Relaxed structures: RuRhNiCu

In RuRhNiCu, every Cu atom was replaced by Co, Ag or Ir. Each began in the structure of RuRhNiCu, and the atoms and the lattice relaxed within its symmetry.

RuRhNiCu (Cmm2), unstable to distortion according to a learned potential, relaxed in r2SCAN:
{"group": "Cmm2", "cell": {"a": 2.697, "b": 4.379, "c": 8.599}, "sites": [["Cu", "2a", 0, 0, 0.5004], ["Ni", "2a", 0, 0, 0.002], ["Rh", "2b", 0, 0.5, 0.7549], ["Ru", "2b", 0, 0.5, 0.2426]]}

RuRhNiCu (Cmm2), unstable to distortion according to a learned potential, relaxed in HSE06:
{"group": "Cmm2", "cell": {"a": 2.7, "b": 4.363, "c": 8.607}, "sites": [["Cu", "2a", 0, 0, 0.5007], ["Ni", "2a", 0, 0, 0.0025], ["Rh", "2b", 0, 0.5, 0.7572], ["Ru", "2b", 0, 0.5, 0.2396]]}

RuRhNiCo (Cmm2), spin-polarized, unstable to distortion according to a learned potential, relaxed in r2SCAN (doubtful):
{"group": "Cmm2", "cell": {"a": 2.771, "b": 4.388, "c": 8.488}, "sites": [["Co", "2a", 0, 0, 0.5002], ["Ni", "2a", 0, 0, 0.0011], ["Rh", "2b", 0, 0.5, 0.7496], ["Ru", "2b", 0, 0.5, 0.2491]]}

RuRhNiAg (Cmm2), unstable to distortion according to a learned potential, relaxed in r2SCAN:
{"group": "Cmm2", "cell": {"a": 2.762, "b": 4.484, "c": 9.025}, "sites": [["Ag", "2a", 0, 0, 0.5014], ["Ni", "2a", 0, 0, 0.0016], ["Rh", "2b", 0, 0.5, 0.772], ["Ru", "2b", 0, 0.5, 0.2251]]}

RuRhNiAg (Cmm2), unstable to distortion according to a learned potential, relaxed in HSE06:
{"group": "Cmm2", "cell": {"a": 2.756, "b": 4.469, "c": 9.022}, "sites": [["Ag", "2a", 0, 0, 0.5014], ["Ni", "2a", 0, 0, 0.002], ["Rh", "2b", 0, 0.5, 0.7722], ["Ru", "2b", 0, 0.5, 0.2244]]}

RuRhNiIr (Cmm2), unstable to distortion according to a learned potential, relaxed in r2SCAN:
{"group": "Cmm2", "cell": {"a": 2.659, "b": 4.537, "c": 8.938}, "sites": [["Ir", "2a", 0, 0, 0.4982], ["Ni", "2a", 0, 0, 0.0015], ["Rh", "2b", 0, 0.5, 0.7604], ["Ru", "2b", 0, 0.5, 0.2399]]}

RuRhNiIr (Cmm2), unstable to distortion according to a learned potential, relaxed in HSE06:
{"group": "Cmm2", "cell": {"a": 2.647, "b": 4.524, "c": 8.894}, "sites": [["Ir", "2a", 0, 0, 0.4974], ["Ni", "2a", 0, 0, 0.002], ["Rh", "2b", 0, 0.5, 0.7598], ["Ru", "2b", 0, 0.5, 0.2408]]}

RuRhNiAg (Cmm2), held on the lattice of RuRhNiCu, relaxed in PBEsol:
{"group": "Cmm2", "cell": {"a": 2.674, "b": 4.367, "c": 8.591}, "sites": [["Ag", "2a", 0, 0, 0.501], ["Ni", "2a", 0, 0, 0.0011], ["Rh", "2b", 0, 0.5, 0.768], ["Ru", "2b", 0, 0.5, 0.2299]]}

RuRhNiAg (Cmm2), held on the lattice of RuRhNiCu, relaxed in r2SCAN:
{"group": "Cmm2", "cell": {"a": 2.697, "b": 4.379, "c": 8.599}, "sites": [["Ag", "2a", 0, 0, 0.5012], ["Ni", "2a", 0, 0, 0.001], ["Rh", "2b", 0, 0.5, 0.7692], ["Ru", "2b", 0, 0.5, 0.2286]]}

RuRhNiAg (Cmm2), held on the lattice of RuRhNiCu, relaxed in HSE06:
{"group": "Cmm2", "cell": {"a": 2.7, "b": 4.364, "c": 8.607}, "sites": [["Ag", "2a", 0, 0, 0.5014], ["Ni", "2a", 0, 0, 0.0014], ["Rh", "2b", 0, 0.5, 0.7694], ["Ru", "2b", 0, 0.5, 0.2279]]}
